Relaxed structures: EuVSe4

In EuVSe4, a fraction x of the Eu atoms was replaced by Lu. Every composition used one cell of 12 atoms with 2 of these sites, and the atoms and the lattice relaxed.

LuVSe4 (I41/amd), relaxed in PBEsol (VASP):
{"group": "I4_1/amd", "origin": 2, "cell": {"a": 9.162, "c": 7.412}, "sites": [["Lu", "4b", 0, 0.25, 0.375], ["Se", "16h", 0, 0.0552, 0.6912], ["V", "4a", 0, 0.25, 0.875]]}
